In3Ga3N3PAs2 (P1)

In3Ga3N3PAs2 was built from In6N3PAs2 (P31m; itself made from InN by substitution) by replacing 50% of the In by Ga in an ordered pattern.

Structure relaxed by r2SCAN in the program VASP. Also run on that structure: the hybrid HSE06 (VASP). Relaxed separately: PBEsol (VASP) and the machine-learned potential PET-OMAD-S.

Computing times, on virtual CPUs of a shared Intel Xeon server
Method | k-points | One run
r2SCAN (VASP) | 6×6×5 | 2.6 min on 16 CPUs
PBEsol (VASP) | 6×6×5 | 3.6 min on 8 CPUs
MS-B86bl (VASP) | 6×6×5 | 5 min on 8 CPUs
HSE06 (VASP) | 6×6×6 | 3 h on 16 CPUs
PET-OMAD-S | n/a | under 1 s on 1 CPU
One run is the wall time to compute the 12-atom cell from scratch, at fixed geometry with those k-points, plus any analysis of its bands, orbitals and charges, which differs between methods. HSE06 (VASP) takes its exact exchange from every second k-point along each axis.

The formation energy's elemental references include orthorhombic P. HSE06 tends to make a metal's bands too wide and its moments too large, so a GGA is often nearer to measurement. The density of states is a broadened average over interpolated bands, and can be 20% or more from the value at the Fermi level itself.

Triclinic, P1 (No. 1), with a = 6.246 Å, b = 6.426 Å, c = 6.427 Å, α = 120.0°, β = 90.2°, γ = 90.0°
N (0.865, 0.031, 0.331), (0.891, 0.668, 0.700), (0.891, 0.300, 0.970)
P (0.353, 0.001, 0.021)
As (0.350, 0.312, 0.644), (0.390, 0.688, 0.333)
Ga (0.553, 0.015, 0.325), (0.959, 0.331, 0.666), (0.971, 0.000, 0.003)
In (0.545, 0.674, 0.687), (0.545, 0.313, 0.987), (0.967, 0.667, 0.334)

Property | r2SCAN | HSE06 | PBEsol | PET-OMAD-S
Formation energy (eV/atom) | −0.054 | n/a | 0.026 | 0.026
Volume per atom (Å³) | 18.62 | n/a | 18.41 | 18.45
Bulk modulus (GPa) | n/a | n/a | n/a | 87
Density of states within 0.4 eV of E_F (states/eV per atom) | 0.14 | 0.10 | 0.19 | n/a

It has no band gap in r2SCAN. It has none in HSE06 either.

At 0 K, PET-OMAD-S finds no imaginary vibration at the zone centre. Its r2SCAN energy of mixing from In6N3PAs2 and Ga6N3PAs2 in the P31m structure is +63 meV/atom.